Relaxed structures: Mg2CdZnO4

Biaxial strain was applied to Mg2CdZnO4 in the (001) plane. Positive strain is tensile. The atoms and the rest of the lattice relaxed, so that the only stress is the imposed one.

Mg2CdZnO4 (P4mm), relaxed in r2SCAN (VASP):
{"group": "P4mm", "cell": {"a": 3.106, "c": 8.796}, "sites": [["Cd", "1b", 0.5, 0.5, 0.7521], ["Mg", "1a", 0, 0, 0.4899], ["Mg", "1b", 0.5, 0.5, 0.2518], ["O", "1a", 0, 0, 0.2512], ["O", "1a", 0, 0, 0.7388], ["O", "1b", 0.5, 0.5, 0.018], ["O", "1b", 0.5, 0.5, 0.4813], ["Zn", "1a", 0, 0, 0.0168]]}

Mg2CdZnO4 (P4mm), relaxed in BLYP (VASP):
{"group": "P4mm", "cell": {"a": 3.114, "c": 9.506}, "sites": [["Cd", "1b", 0.5, 0.5, 0.7552], ["Mg", "1a", 0, 0, 0.4901], ["Mg", "1b", 0.5, 0.5, 0.2606], ["O", "1a", 0, 0, 0.2516], ["O", "1a", 0, 0, 0.712], ["O", "1b", 0.5, 0.5, 0.0207], ["O", "1b", 0.5, 0.5, 0.4726], ["Zn", "1a", 0, 0, 0.0371]]}

Mg2CdZnO4 (P4mm), -1.5% biaxial strain in the (001) plane, relaxed in r2SCAN (VASP):
{"group": "P4mm", "cell": {"a": 3.059, "c": 9.038}, "sites": [["Cd", "1b", 0.5, 0.5, 0.7544], ["Mg", "1a", 0, 0, 0.4905], ["Mg", "1b", 0.5, 0.5, 0.2558], ["O", "1a", 0, 0, 0.2509], ["O", "1a", 0, 0, 0.7251], ["O", "1b", 0.5, 0.5, 0.0191], ["O", "1b", 0.5, 0.5, 0.4781], ["Zn", "1a", 0, 0, 0.0261]]}

Mg2CdZnO4 (P4mm), -1.5% biaxial strain in the (001) plane, relaxed in PBEsol (Quantum ESPRESSO):
{"group": "P4mm", "cell": {"a": 3.058, "c": 9.031}, "sites": [["Cd", "1b", 0.5, 0.5, 0.7553], ["Mg", "1a", 0, 0, 0.4915], ["Mg", "1b", 0.5, 0.5, 0.2548], ["O", "1a", 0, 0, 0.25], ["O", "1a", 0, 0, 0.7274], ["O", "1b", 0.5, 0.5, 0.0178], ["O", "1b", 0.5, 0.5, 0.4787], ["Zn", "1a", 0, 0, 0.0246]]}

Mg2CdZnO4 (P4mm), -1.5% biaxial strain in the (001) plane, relaxed in BLYP (VASP) (doubtful: it relaxed to a cell whose proportions differ from the given one's by over 8%):
{"group": "P4mm", "cell": {"a": 3.066, "c": 9.93}, "sites": [["Cd", "1b", 0.5, 0.5, 0.7644], ["Mg", "1a", 0, 0, 0.4955], ["Mg", "1b", 0.5, 0.5, 0.2663], ["O", "1a", 0, 0, 0.2466], ["O", "1a", 0, 0, 0.7046], ["O", "1b", 0.5, 0.5, 0.0127], ["O", "1b", 0.5, 0.5, 0.4683], ["Zn", "1a", 0, 0, 0.0415]]}

Mg2CdZnO4 (P4mm), -3% biaxial strain in the (001) plane, relaxed in r2SCAN (VASP):
{"group": "P4mm", "cell": {"a": 3.013, "c": 9.363}, "sites": [["Cd", "1b", 0.5, 0.5, 0.7599], ["Mg", "1a", 0, 0, 0.4915], ["Mg", "1b", 0.5, 0.5, 0.2604], ["O", "1a", 0, 0, 0.2492], ["O", "1a", 0, 0, 0.7127], ["O", "1b", 0.5, 0.5, 0.0183], ["O", "1b", 0.5, 0.5, 0.4735], ["Zn", "1a", 0, 0, 0.0344]]}

Mg2CdZnO4 (P4mm), -3% biaxial strain in the (001) plane, relaxed in PBEsol (Quantum ESPRESSO):
{"group": "P4mm", "cell": {"a": 3.011, "c": 9.386}, "sites": [["Cd", "1b", 0.5, 0.5, 0.762], ["Mg", "1a", 0, 0, 0.4927], ["Mg", "1b", 0.5, 0.5, 0.2596], ["O", "1a", 0, 0, 0.2478], ["O", "1a", 0, 0, 0.7139], ["O", "1b", 0.5, 0.5, 0.0168], ["O", "1b", 0.5, 0.5, 0.4734], ["Zn", "1a", 0, 0, 0.0339]]}

Mg2CdZnO4 (P4mm), -3% biaxial strain in the (001) plane, relaxed in BLYP (VASP) (doubtful: it relaxed to a cell whose proportions differ from the given one's by over 8%):
{"group": "P4mm", "cell": {"a": 3.02, "c": 10.325}, "sites": [["Cd", "1b", 0.5, 0.5, 0.7715], ["Mg", "1a", 0, 0, 0.502], ["Mg", "1b", 0.5, 0.5, 0.2715], ["O", "1a", 0, 0, 0.2413], ["O", "1a", 0, 0, 0.7004], ["O", "1b", 0.5, 0.5, 0.0039], ["O", "1b", 0.5, 0.5, 0.4658], ["Zn", "1a", 0, 0, 0.0436]]}

Mg2CdZnO4 (P4mm), -4.5% biaxial strain in the (001) plane, relaxed in r2SCAN (VASP):
{"group": "P4mm", "cell": {"a": 2.966, "c": 9.783}, "sites": [["Cd", "1b", 0.5, 0.5, 0.7687], ["Mg", "1a", 0, 0, 0.4964], ["Mg", "1b", 0.5, 0.5, 0.2656], ["O", "1a", 0, 0, 0.2443], ["O", "1a", 0, 0, 0.7046], ["O", "1b", 0.5, 0.5, 0.0119], ["O", "1b", 0.5, 0.5, 0.4685], ["Zn", "1a", 0, 0, 0.0401]]}

Mg2CdZnO4 (P4mm), -4.5% biaxial strain in the (001) plane, relaxed in PBEsol (Quantum ESPRESSO):
{"group": "P4mm", "cell": {"a": 2.965, "c": 9.808}, "sites": [["Cd", "1b", 0.5, 0.5, 0.7707], ["Mg", "1a", 0, 0, 0.4974], ["Mg", "1b", 0.5, 0.5, 0.2649], ["O", "1a", 0, 0, 0.243], ["O", "1a", 0, 0, 0.7058], ["O", "1b", 0.5, 0.5, 0.0104], ["O", "1b", 0.5, 0.5, 0.4683], ["Zn", "1a", 0, 0, 0.0395]]}

Mg2CdZnO4 (P4mm), -4.5% biaxial strain in the (001) plane, relaxed in BLYP (VASP):
{"group": "P4mm", "cell": {"a": 2.973, "c": 10.566}, "sites": [["Cd", "1b", 0.5, 0.5, 0.7755], ["Mg", "1a", 0, 0, 0.5053], ["Mg", "1b", 0.5, 0.5, 0.2742], ["O", "1a", 0, 0, 0.2384], ["O", "1a", 0, 0, 0.6978], ["O", "1b", 0.5, 0.5, 0.4643], ["O", "1b", 0.5, 0.5, 0.9997], ["Zn", "1a", 0, 0, 0.0449]]}

Mg2CdZnO4 (P4mm), -4.5% biaxial strain in the (001) plane, other dimensions held, relaxed in r2SCAN (VASP):
{"group": "P4mm", "cell": {"a": 2.966, "c": 8.797}, "sites": [["Cd", "1b", 0.5, 0.5, 0.7563], ["Mg", "1a", 0, 0, 0.4906], ["Mg", "1b", 0.5, 0.5, 0.2555], ["O", "1a", 0, 0, 0.2513], ["O", "1a", 0, 0, 0.7253], ["O", "1b", 0.5, 0.5, 0.019], ["O", "1b", 0.5, 0.5, 0.4798], ["Zn", "1a", 0, 0, 0.0223]]}

Mg2CdZnO4 (P4mm), -4.5% biaxial strain in the (001) plane, other dimensions held, relaxed in PBEsol (Quantum ESPRESSO):
{"group": "P4mm", "cell": {"a": 2.965, "c": 8.787}, "sites": [["Cd", "1b", 0.5, 0.5, 0.7567], ["Mg", "1a", 0, 0, 0.4915], ["Mg", "1b", 0.5, 0.5, 0.2546], ["O", "1a", 0, 0, 0.2505], ["O", "1a", 0, 0, 0.7279], ["O", "1b", 0.5, 0.5, 0.0179], ["O", "1b", 0.5, 0.5, 0.4806], ["Zn", "1a", 0, 0, 0.0203]]}

Mg2CdZnO4 (P4mm), -4.5% biaxial strain in the (001) plane, other dimensions held, relaxed in BLYP (VASP):
{"group": "P4mm", "cell": {"a": 2.973, "c": 9.514}, "sites": [["Cd", "1b", 0.5, 0.5, 0.7657], ["Mg", "1a", 0, 0, 0.4924], ["Mg", "1b", 0.5, 0.5, 0.2634], ["O", "1a", 0, 0, 0.2486], ["O", "1a", 0, 0, 0.7058], ["O", "1b", 0.5, 0.5, 0.0161], ["O", "1b", 0.5, 0.5, 0.471], ["Zn", "1a", 0, 0, 0.0369]]}
